Relaxed structures: SrLaFe2O6

In SrLaFe2O6, every Sr atom was replaced by Ba or Pb. Each began in the structure of SrLaFe2O6, and the atoms and the lattice relaxed within its symmetry.

SrLaFe2O6 (R32), spin-polarized, relaxed in PBEsol (VASP):
{"group": "R32", "cell": {"a": 5.388, "c": 13.137}, "sites": [["Fe", "6c", 0, 0, 0.2501], ["La", "3b", 0, 0, 0.5], ["O", "9d", 0, 0.479, 0], ["O", "9e", 0, 0.5293, 0.5], ["Sr", "3a", 0, 0, 0]]}
